Relaxed structures: Sc2S3

Films of Sc2S3 with (010) faces were cut to different thicknesses. Each has the bulk's composition, and bare surfaces. The in-plane lattice was held at the bulk's, and all atoms relaxed.

Sc2S3 (C2/m), relaxed in PBEsol (VASP):
{"group": "C2/m", "cell": {"a": 6.317, "b": 10.932, "c": 6.291, "beta": 109.5}, "sites": [["S", "4i", 0.242, 0.5, 0.7471], ["S", "8j", 0.249, 0.3365, 0.2558], ["Sc", "2b", 0, 0.5, 0], ["Sc", "2c", 0, 0, 0.5], ["Sc", "4h", 0, 0.3328, 0.5]]}

The (010) surface of Sc2S3 (C2/m), 5.5 Å film, relaxed in PBEsol (VASP):
10
Lattice="6.2913 0 0 -2.1087 5.9543 0 0 0 16.656" pbc="T T F"
S 1.172 1.399 6.52
S 3.01 4.555 6.52
Sc 3.146 0 6.684
Sc 0 0 8.328
S 4.204 1.504 8.328
Sc 2.091 2.977 8.328
S -0.022 4.45 8.328
Sc 3.146 0 9.972
S 1.172 1.399 10.136
S 3.01 4.555 10.136

The (010) surface of Sc2S3 (C2/m), 10.9 Å film, relaxed in PBEsol (VASP):
20
Lattice="6.2913 0 0 -2.1087 5.9543 0 0 0 22.122" pbc="T T F"
S 1.167 1.384 6.495
S 3.016 4.57 6.495
Sc 3.146 0 6.776
Sc 2.091 2.977 8.225
Sc 0 0 8.262
S 4.202 1.481 8.376
S -0.019 4.473 8.376
S 1.089 1.495 10.087
S 3.093 4.459 10.087
Sc 3.146 0 10.255
Sc 2.091 2.977 11.867
S 4.148 1.482 12.035
S 0.035 4.472 12.035
S 1.035 1.496 13.746
S 3.147 4.458 13.746
Sc 3.146 0 13.897
Sc -1.054 2.977 13.86
Sc 2.091 2.977 15.346
S 4.07 1.593 15.627
S 0.112 4.362 15.627

The (010) surface of Sc2S3 (C2/m), 16.4 Å film, relaxed in PBEsol (VASP):
30
Lattice="6.2913 0 0 -2.1087 5.9543 0 0 0 27.5879" pbc="T T F"
S 1.167 1.384 6.494
S 3.016 4.57 6.494
Sc 3.146 0 6.761
Sc 2.091 2.977 8.231
Sc 0 0 8.267
S 4.203 1.483 8.366
S -0.02 4.471 8.366
S 1.097 1.495 10.088
S 3.085 4.459 10.088
Sc 3.146 0 10.214
Sc 2.091 2.977 11.935
S 4.161 1.491 12.007
S 0.022 4.463 12.007
Sc 3.146 0 13.794
S 1.052 1.547 13.794
Sc -1.054 2.977 13.794
S 3.13 4.408 13.794
S 4.161 1.491 15.581
S 0.022 4.463 15.581
Sc 2.091 2.977 15.652
Sc 3.146 0 17.374
S 1.097 1.495 17.499
S 3.085 4.459 17.499
S 4.203 1.483 19.222
S -0.02 4.471 19.222
Sc 0 0 19.321
Sc 2.091 2.977 19.356
Sc 3.146 0 20.827
S 1.167 1.384 21.094
S 3.016 4.57 21.094

The (010) surface of Sc2S3 (C2/m), 21.9 Å film, relaxed in PBEsol (VASP):
40
Lattice="6.2913 0 0 -2.1087 5.9543 0 0 0 33.0539" pbc="T T F"
S 1.166 1.384 6.496
S 3.016 4.57 6.496
Sc 3.146 0 6.764
Sc 2.091 2.977 8.232
Sc 0 0 8.269
S 4.202 1.483 8.368
S -0.02 4.471 8.368
S 1.096 1.495 10.09
S 3.086 4.459 10.09
Sc 3.146 0 10.22
Sc 2.091 2.977 11.927
S 4.16 1.492 12.009
S 0.023 4.462 12.009
Sc 3.146 0 13.805
S 1.049 1.54 13.788
Sc -1.054 2.977 13.802
S 3.134 4.414 13.788
S 4.153 1.494 15.582
Sc 2.091 2.977 15.609
S 0.03 4.46 15.582
Sc 3.146 0 17.445
S 1.084 1.483 17.472
S 3.099 4.472 17.472
Sc 2.091 2.977 19.249
Sc 0 0 19.252
S 4.188 1.437 19.266
S -0.005 4.517 19.266
S 1.077 1.485 21.045
S 3.105 4.469 21.045
Sc 3.146 0 21.127
Sc 2.091 2.977 22.834
S 4.141 1.482 22.964
S 0.042 4.472 22.964
S 1.035 1.494 24.686
S 3.148 4.46 24.686
Sc 3.146 0 24.822
Sc -1.054 2.977 24.785
Sc 2.091 2.977 26.29
S 4.071 1.593 26.558
S 0.112 4.361 26.558
